Relaxed structures: Sc3Ga2AlN6

In Sc3Ga2AlN6, one Ga atom in 6 (site 1 of 2) was replaced by Zn, Cd or Hg. All runs used one cell of 36 atoms, in which the atoms and the lattice relaxed.

Zn substituting for Ga (site 1 of 2) in Sc3Ga2AlN6 (P3m1), 1 in 6, spin-polarized, relaxed in PBE (VASP):
{"group": "P31m", "cell": {"a": 5.847, "c": 15.855}, "sites": [["Al", "3c", 0, 0.3334, 0.4939], ["Ga", "1a", 0, 0, 0.3377], ["Ga", "2b", "1/3", "2/3", 0.0015], ["Ga", "2b", "1/3", "2/3", 0.3377], ["N", "1a", 0, 0, 0.213], ["N", "1a", 0, 0, 0.5262], ["N", "1a", 0, 0, 0.8768], ["N", "2b", "1/3", "2/3", 0.2137], ["N", "2b", "1/3", "2/3", 0.5264], ["N", "2b", "1/3", "2/3", 0.8774], ["N", "3c", 0, 0.333, 0.7047], ["N", "3c", 0, 0.3332, 0.3733], ["N", "3c", 0, 0.3465, 0.0371], ["Sc", "1a", 0, 0, 0.6617], ["Sc", "2b", "1/3", "2/3", 0.6619], ["Sc", "3c", 0, 0.3337, 0.172], ["Sc", "3c", 0, 0.3338, 0.8393], ["Zn", "1a", 0, 0, 0.0067]]}

Cd substituting for Ga (site 1 of 2) in Sc3Ga2AlN6 (P3m1), 1 in 6, spin-polarized, relaxed in PBE (VASP):
{"group": "P31m", "cell": {"a": 5.86, "c": 16.045}, "sites": [["Al", "3c", 0, 0.3317, 0.4937], ["Cd", "1a", 0, 0, 0.0065], ["Ga", "1a", 0, 0, 0.3381], ["Ga", "2b", "1/3", "2/3", 0.3404], ["Ga", "2b", "1/3", "2/3", 0.9997], ["N", "1a", 0, 0, 0.2143], ["N", "1a", 0, 0, 0.5273], ["N", "1a", 0, 0, 0.8643], ["N", "2b", "1/3", "2/3", 0.2183], ["N", "2b", "1/3", "2/3", 0.5249], ["N", "2b", "1/3", "2/3", 0.8771], ["N", "3c", 0, 0.3316, 0.3746], ["N", "3c", 0, 0.3368, 0.7016], ["N", "3c", 0, 0.3749, 0.0432], ["Sc", "1a", 0, 0, 0.6622], ["Sc", "2b", "1/3", "2/3", 0.6582], ["Sc", "3c", 0, 0.337, 0.8342], ["Sc", "3c", 0, 0.3373, 0.1761]]}

Hg substituting for Ga (site 1 of 2) in Sc3Ga2AlN6 (P3m1), 1 in 6, spin-polarized, relaxed in PBE (VASP):
{"group": "P31m", "cell": {"a": 5.867, "c": 16.05}, "sites": [["Al", "3c", 0, 0.3318, 0.4939], ["Ga", "1a", 0, 0, 0.3388], ["Ga", "2b", "1/3", "2/3", 0.3405], ["Ga", "2b", "1/3", "2/3", 0.9988], ["Hg", "1a", 0, 0, 0.0091], ["N", "1a", 0, 0, 0.2153], ["N", "1a", 0, 0, 0.5274], ["N", "1a", 0, 0, 0.8619], ["N", "2b", "1/3", "2/3", 0.2184], ["N", "2b", "1/3", "2/3", 0.5249], ["N", "2b", "1/3", "2/3", 0.8766], ["N", "3c", 0, 0.3319, 0.3749], ["N", "3c", 0, 0.3371, 0.7013], ["N", "3c", 0, 0.3809, 0.0435], ["Sc", "1a", 0, 0, 0.6623], ["Sc", "2b", "1/3", "2/3", 0.658], ["Sc", "3c", 0, 0.3367, 0.1764], ["Sc", "3c", 0, 0.3377, 0.8338]]}
